Relaxed structures: Mg4RhPd2Au

Films of Mg4RhPd2Au with (11-20) faces were cut to different thicknesses. Each has the bulk's composition, and bare surfaces. Indices refer to the conventional cell of the ordered crystal (R-3m). On the cubic axes of the simpler crystal in which Rh and Au aren't told apart, (11-20) is of the type {110}. The in-plane lattice was held at the bulk's, and all atoms relaxed.

Mg4RhPd2Au (R-3m), relaxed in PBEsol:
{"group": "R-3m", "cell": {"a": 4.454, "c": 21.843}, "sites": [["Au", "3b", 0, 0, 0.5], ["Mg", "6c", 0, 0, 0.1219], ["Mg", "6c", 0, 0, 0.3723], ["Pd", "6c", 0, 0, 0.2496], ["Rh", "3a", 0, 0, 0]]}

The (11-20) surface of Mg4RhPd2Au (R-3m), 4.5 Å film, relaxed in r2SCAN:
16
Lattice="7.7478 0.0015 0 -2.5795 7.2987 0 0 0 15.2271" pbc="T T F"
Mg 3.943 2.813 6.291
Mg 1.225 4.488 6.291
Mg 6.508 0.992 6.379
Mg -1.339 6.308 6.379
Au 3.874 0.001 6.613
Pd 1.376 1.808 6.701
Pd 3.792 5.492 6.701
Rh -1.29 3.649 6.772
Rh 0 0 8.455
Pd 5.082 1.843 8.526
Pd 0.086 5.458 8.526
Au 2.584 3.65 8.614
Mg -0.05 2.658 8.848
Mg 5.218 4.642 8.848
Mg 2.515 0.838 8.936
Mg 2.653 6.462 8.936

The (11-20) surface of Mg4RhPd2Au (R-3m), 4.5 Å film, relaxed in PBEsol:
16
Lattice="7.7219 0.0017 0 -2.5707 7.2736 0 0 0 15.2271" pbc="T T F"
Mg 3.928 2.81 6.268
Mg 1.223 4.466 6.268
Mg 6.488 0.993 6.354
Mg -1.336 6.282 6.354
Au 3.861 0.001 6.637
Pd 1.379 1.794 6.729
Pd 3.772 5.481 6.729
Rh -1.285 3.637 6.797
Rh 0 0 8.43
Pd 5.057 1.844 8.498
Pd 0.094 5.431 8.498
Au 2.576 3.638 8.59
Mg -0.051 2.645 8.873
Mg 5.202 4.63 8.873
Mg 2.508 0.829 8.959
Mg 2.643 6.446 8.959

The (11-20) surface of Mg4RhPd2Au (R-3m), 6.7 Å film, relaxed in r2SCAN:
24
Lattice="7.7478 0.0015 0 -2.5795 7.2987 0 0 0 17.4541" pbc="T T F"
Mg 3.939 2.777 6.331
Mg 1.229 4.523 6.331
Au 3.874 0.001 6.533
Mg 6.504 0.961 6.461
Mg -1.336 6.339 6.461
Pd 1.328 1.82 6.629
Rh -1.29 3.649 6.638
Pd 3.84 5.48 6.629
Rh 0 0 8.727
Mg 2.536 0.864 8.727
Pd 5.127 1.854 8.727
Mg -0.057 2.71 8.727
Au 2.584 3.65 8.727
Mg 5.225 4.591 8.727
Pd 0.041 5.446 8.727
Mg 2.632 6.436 8.727
Pd 1.328 1.82 10.826
Rh -1.29 3.649 10.816
Pd 3.84 5.48 10.826
Au 3.874 0.001 10.922
Mg 6.504 0.961 10.994
Mg -1.336 6.339 10.994
Mg 3.939 2.777 11.123
Mg 1.229 4.523 11.123

The (11-20) surface of Mg4RhPd2Au (R-3m), 6.7 Å film, relaxed in PBEsol:
24
Lattice="7.7219 0.0017 0 -2.5707 7.2736 0 0 0 17.4541" pbc="T T F"
Mg 3.925 2.77 6.329
Mg 1.226 4.505 6.329
Au 3.861 0.001 6.537
Mg 6.485 0.958 6.455
Mg -1.333 6.318 6.455
Pd 1.331 1.811 6.64
Pd 3.82 5.464 6.64
Rh -1.285 3.637 6.657
Rh 0 0 8.727
Mg 2.539 0.857 8.727
Pd 5.114 1.855 8.727
Mg -0.046 2.695 8.727
Au 2.576 3.638 8.727
Mg 5.197 4.58 8.727
Pd 0.038 5.42 8.727
Mg 2.612 6.419 8.727
Pd 1.331 1.811 10.814
Rh -1.285 3.637 10.797
Pd 3.82 5.464 10.814
Au 3.861 0.001 10.917
Mg 6.485 0.958 10.999
Mg -1.333 6.318 10.999
Mg 3.925 2.77 11.125
Mg 1.226 4.505 11.125

The (11-20) surface of Mg4RhPd2Au (R-3m), 8.9 Å film, relaxed in r2SCAN:
32
Lattice="7.7478 0.0015 0 -2.5795 7.2987 0 0 0 19.6812" pbc="T T F"
Mg 3.947 2.779 6.285
Mg 1.221 4.521 6.285
Mg 6.509 0.964 6.404
Mg -1.341 6.336 6.404
Au 3.874 0.001 6.532
Pd 1.329 1.83 6.656
Rh -1.29 3.649 6.71
Pd 3.84 5.47 6.656
Rh 0 0 8.637
Pd 5.143 1.845 8.679
Au 2.584 3.65 8.654
Pd 0.026 5.456 8.679
Mg 2.539 0.872 8.764
Mg -0.047 2.707 8.796
Mg 5.216 4.594 8.796
Mg 2.63 6.428 8.764
Mg 6.505 0.944 10.885
Mg 3.919 2.778 10.918
Mg 1.249 4.522 10.918
Mg -1.337 6.356 10.885
Au 3.874 0.001 11.028
Pd 1.315 1.806 11.002
Rh -1.29 3.649 11.044
Pd 3.853 5.494 11.002
Rh 0 0 12.971
Pd 5.129 1.821 13.026
Pd 0.039 5.479 13.026
Au 2.584 3.65 13.149
Mg -0.051 2.686 13.277
Mg 5.22 4.614 13.277
Mg 2.511 0.872 13.396
Mg 2.657 6.429 13.396

The (11-20) surface of Mg4RhPd2Au (R-3m), 8.9 Å film, relaxed in PBEsol:
32
Lattice="7.7219 0.0017 0 -2.5707 7.2736 0 0 0 19.6812" pbc="T T F"
Mg 3.933 2.772 6.274
Mg 1.218 4.503 6.274
Mg 6.489 0.962 6.395
Mg -1.338 6.314 6.395
Au 3.861 0.001 6.556
Pd 1.329 1.82 6.677
Rh -1.285 3.637 6.733
Pd 3.823 5.456 6.677
Rh 0 0 8.63
Au 2.576 3.638 8.637
Pd 5.125 1.843 8.663
Pd 0.026 5.432 8.663
Mg 2.535 0.868 8.782
Mg -0.042 2.695 8.812
Mg 5.193 4.58 8.812
Mg 2.616 6.407 8.782
Mg 6.479 0.943 10.87
Mg 3.901 2.77 10.9
Mg 1.25 4.505 10.9
Mg -1.328 6.332 10.87
Au 3.861 0.001 11.044
Pd 1.312 1.795 11.018
Pd 3.84 5.48 11.018
Rh -1.285 3.637 11.051
Rh 0 0 12.948
Pd 5.108 1.819 13.004
Pd 0.043 5.456 13.004
Au 2.576 3.638 13.125
Mg -0.053 2.677 13.286
Mg 5.204 4.598 13.286
Mg 2.503 0.866 13.407
Mg 2.648 6.409 13.407

The (11-20) surface of Mg4RhPd2Au (R-3m), 11.1 Å film, relaxed in r2SCAN:
40
Lattice="7.7478 0.0015 0 -2.5795 7.2987 0 0 0 21.9082" pbc="T T F"
Mg 3.947 2.772 6.307
Mg 1.221 4.528 6.307
Mg 6.506 0.958 6.43
Mg -1.338 6.343 6.43
Au 3.874 0.001 6.516
Pd 1.317 1.832 6.642
Pd 3.851 5.468 6.642
Rh -1.29 3.649 6.696
Rh 0 0 8.684
Mg 2.532 0.873 8.732
Pd 5.142 1.838 8.711
Au 2.584 3.65 8.67
Pd 0.026 5.462 8.711
Mg 2.636 6.427 8.732
Mg -0.049 2.705 8.77
Mg 5.218 4.595 8.77
Au 3.874 0.001 10.954
Mg 6.503 0.938 10.954
Pd 1.296 1.809 10.954
Mg 3.921 2.768 10.954
Rh -1.29 3.649 10.954
Mg 1.247 4.532 10.954
Pd 3.872 5.492 10.954
Mg -1.335 6.363 10.954
Mg -0.049 2.705 13.139
Mg 5.218 4.595 13.139
Rh 0 0 13.224
Mg 2.532 0.873 13.176
Pd 5.142 1.838 13.198
Au 2.584 3.65 13.238
Pd 0.026 5.462 13.198
Mg 2.636 6.427 13.176
Rh -1.29 3.649 15.212
Pd 1.317 1.832 15.266
Pd 3.851 5.468 15.266
Au 3.874 0.001 15.392
Mg 6.506 0.958 15.478
Mg -1.338 6.343 15.478
Mg 3.947 2.772 15.601
Mg 1.221 4.528 15.601

The (11-20) surface of Mg4RhPd2Au (R-3m), 11.1 Å film, relaxed in PBEsol:
40
Lattice="7.7219 0.0017 0 -2.5707 7.2736 0 0 0 21.9082" pbc="T T F"
Mg 3.932 2.764 6.307
Mg 1.22 4.512 6.307
Mg 6.485 0.954 6.429
Mg -1.334 6.322 6.429
Au 3.861 0.001 6.533
Pd 1.316 1.825 6.663
Rh -1.285 3.637 6.721
Pd 3.836 5.451 6.663
Rh 0 0 8.687
Mg 2.53 0.868 8.742
Pd 5.127 1.836 8.71
Au 2.576 3.638 8.669
Pd 0.024 5.439 8.71
Mg 2.621 6.407 8.742
Mg -0.043 2.694 8.784
Mg 5.195 4.581 8.784
Au 3.861 0.001 10.954
Mg 6.481 0.934 10.954
Pd 1.298 1.8 10.954
Mg 3.906 2.759 10.954
Rh -1.285 3.637 10.954
Mg 1.245 4.517 10.954
Pd 3.853 5.475 10.954
Mg -1.33 6.341 10.954
Mg -0.043 2.694 13.124
Mg 5.195 4.581 13.124
Rh 0 0 13.221
Mg 2.53 0.868 13.166
Pd 5.127 1.836 13.198
Au 2.576 3.638 13.239
Pd 0.024 5.439 13.198
Mg 2.621 6.407 13.166
Pd 1.316 1.825 15.245
Rh -1.285 3.637 15.187
Pd 3.836 5.451 15.245
Au 3.861 0.001 15.375
Mg 6.485 0.954 15.48
Mg -1.334 6.322 15.48
Mg 3.932 2.764 15.601
Mg 1.22 4.512 15.601
